Crystal record: MgSn4S3Se2 (Cm)

MgSn4S3Se2 was built from MgPb4S3Se2 (Cm; itself made from PbS by substitution) by replacing Pb by Sn.

We optimised the atoms and lattice with plane-wave PBE in VASP, keeping the symmetry. We then ran the hybrid PBE0@PBE (GPAW) and GLLB-SC (GPAW) on the result. For comparison we relaxed it with the machine-learned potential SevenNet-0.

Computing times, on virtual CPUs of a shared server
Method | k-points | One run
PBE (VASP) | 6×6×6 | not given
GLLB-SC (GPAW) | 6×6×6 | 3.7 min on 6 CPUs
PBE0@PBE (GPAW) | 4×4×4 | 23 min on 8 CPUs
SevenNet-0 | n/a | under 1 s on 1 CPU
One run is the wall time to compute the 10-atom cell from scratch, at fixed geometry with those k-points, plus any analysis of its bands, orbitals and charges, which differs between methods.

The formation energy's elemental references include the S8 molecule.

Band gap (eV): PBE gives 0.14, PBE0@PBE gives 1.01, GLLB-SC gives 0.56
Formation energy (eV/atom): PBE gives −0.576, SevenNet-0 gives −0.591
Volume per atom (Å³): PBE gives 25.28, SevenNet-0 gives 25.06
Bulk modulus (GPa): SevenNet-0 gives 45
Harmonic-mean electron mass (m_e): GLLB-SC gives 0.253
Harmonic-mean hole mass (m_e): GLLB-SC gives 0.18

Local-orbital LDA in the program SIESTA disagrees on the formation energy, giving −0.756 eV/atom.

At 0 K, SevenNet-0 finds it unstable, with imaginary vibration in a supercell of 80 atoms (down to 26i cm⁻¹).

data_MgSn4S3Se2
_symmetry_space_group_name_H-M 'Cm'
_symmetry_Int_Tables_number 8
_cell_length_a 13.739
_cell_length_b 4.116
_cell_length_c 10.304
_cell_angle_alpha 90
_cell_angle_beta 119.8
_cell_angle_gamma 90
loop_
_atom_site_label
_atom_site_fract_x
_atom_site_fract_y
_atom_site_fract_z
Mg1 0.4048 0 0.5915
S1 0.2133 0 0.3391
S2 0.9805 0 0.5034
S3 0.5785 0 0.8618
Se1 0.8104 0 0.7017
Se2 0.3981 0 0.1029
Sn1 0.0051 0 0.9829
Sn2 0.6084 0 0.402
Sn3 0.193 0 0.7933
Sn4 0.808 0 0.2214

Mg has 4 S at 2.62 to 2.66 and 2 Se at 2.94 Å.